Orthorhombic Pt2Pd2Hg from first principles

This crystal was modelled from Pt2Pd2Zn (Immm) by replacing Zn by Hg.

The geometry is from r2SCAN (our DFT code, 500 eV cutoff) under symmetry constraints. Values from the hybrid HSE06 (our DFT code), PBEsol (our DFT code) and the machine-learned potential PET-OMat-S follow a separate relaxation.

Computing times, on virtual CPUs of a shared Intel Xeon server
Method | k-points | One run
r2SCAN (our DFT code) | 13×13×13 | 4.2 min on 1 CPU
PBEsol (our DFT code) | 13×13×13 | 2.6 min on 1 CPU
r2SCAN-L (VASP) | 13×13×13 | not given
r2SCAN+D3(BJ) (our DFT code) | 13×13×13 | 2.6 min on 1 CPU
HSE06 (our DFT code) | 11×11×11 | 51 s on 16 CPUs
HSE12 (our DFT code) | 11×11×11 | 61 s on 16 CPUs
PET-OMat-S | n/a | under 1 s on 1 CPU
One run is the wall time to compute the 5-atom cell from scratch, at fixed geometry with those k-points, plus any analysis of its bands, orbitals and charges, which differs between methods.

HSE06 tends to make a metal's bands too wide and its moments too large, so a GGA is often nearer to measurement. The density of states is a broadened average over interpolated bands, and can be 20% or more from the value at the Fermi level itself.

data_Pt2Pd2Hg
_symmetry_space_group_name_H-M 'Immm'
_symmetry_Int_Tables_number 71
_cell_length_a 2.839
_cell_length_b 4.043
_cell_length_c 13.967
_cell_angle_alpha 90
_cell_angle_beta 90
_cell_angle_gamma 90
loop_
_atom_site_label
_atom_site_fract_x
_atom_site_fract_y
_atom_site_fract_z
Hg1 0 0 0
Pd1 0 0 0.2027
Pt1 0 0 0.3965

Property | r2SCAN | HSE06 | PBEsol | PET-OMat-S
Formation energy (eV/atom) | −0.021 | −0.086 | −0.020 | 0.010
Volume per atom (Å³) | 16.03 | 15.97 | 15.66 | 16.47
Bulk modulus (GPa) | n/a | n/a | 208 | 169
Density of states at E_F (states/eV per atom) | 1.08 | 0.62 | 1.19 | n/a
Shear modulus (GPa) | n/a | n/a | 51 | 36
Debye temperature from elasticity (K) | n/a | n/a | 233 | 198
Highest phonon at Γ (cm⁻¹) | 178 | n/a | 190 | 173

It has no band gap in r2SCAN, and the states at the Fermi level are mainly Pd d and Pt d. It has none in HSE06 or HSE12 either.

At 0 K, r2SCAN finds no imaginary vibration at the zone centre.